Ti2SnO6 (P-31m)

The starting structure is a calculated one from the Alexandria database (agm005709407).

HSE06: hybrid DFT (our DFT code), gave the structure
r2SCAN: meta-GGA DFT (our DFT code), relaxed for itself
HISS+SOC: hybrid DFT (our DFT code), at the HSE06 geometry
SevenNet-0: machine-learned potential, relaxed for itself

Computing times, on virtual CPUs of a shared AMD EPYC server
Method | k-points | One run
HSE06 (our DFT code) | 6×6×6 | 59 s on 2 CPUs
HSE06 (VASP) | 4×4×4 | not given
r2SCAN (our DFT code) | 6×6×6 | 21 s on 1 CPU
r2SCAN+D3(BJ)-ATM (our DFT code) | 6×6×6 | 12 s on 1 CPU
HISS+SOC (our DFT code) | 3×3×3 | 2.9 min on 1 CPU
SevenNet-0 | n/a | under 1 s on 1 CPU
One run is the wall time to compute the 9-atom cell from scratch, at fixed geometry with those k-points, plus any analysis of its bands, orbitals and charges, which differs between methods. Semilocal runs correct the energies, forces and stresses of HSE06 (VASP) for a coarse k-mesh, and a single run's time leaves them out.

HISS is a doubly range-separated hybrid on PBE, with exact exchange only at middle range.

data_Ti2SnO6
_symmetry_space_group_name_H-M 'P-31m'
_symmetry_Int_Tables_number 162
_cell_length_a 4.996
_cell_length_b 4.996
_cell_length_c 4.44
_cell_angle_alpha 90
_cell_angle_beta 90
_cell_angle_gamma 120
loop_
_atom_site_label
_atom_site_fract_x
_atom_site_fract_y
_atom_site_fract_z
O1 0 0.3437 0.2345
Ti1 0.3333 0.6667 0
Sn1 0 0 0.5

Ti has 6 O at 1.94 Å; Sn has 6 O at 2.08 Å.

At 0 K, PBEsol in our DFT code finds no imaginary vibration at the zone centre.

Property | Method and value
Band gap (eV) | HSE06 gives 3.53, r2SCAN gives 2.40, HISS+SOC gives 4.35
Formation energy (eV/atom) | HSE06 gives −2.650, r2SCAN gives −2.800, SevenNet-0 gives −2.583
Volume per atom (Å³) | HSE06 gives 10.67, r2SCAN gives 10.75, SevenNet-0 gives 11.07
Bulk modulus (GPa) | SevenNet-0 gives 192
Harmonic-mean electron mass (m_e) | r2SCAN gives 0.853
Harmonic-mean hole mass (m_e) | r2SCAN gives 1.37
Shear modulus (GPa) | SevenNet-0 gives 88
Debye temperature from elasticity (K) | SevenNet-0 gives 616

In HSE06 the gap is indirect; the valence edge is mainly O p. The force field rigid-ion Morse disagrees on the shear modulus, giving 121 GPa. PBEsol in our DFT code disagrees on the shear modulus, giving 111 GPa.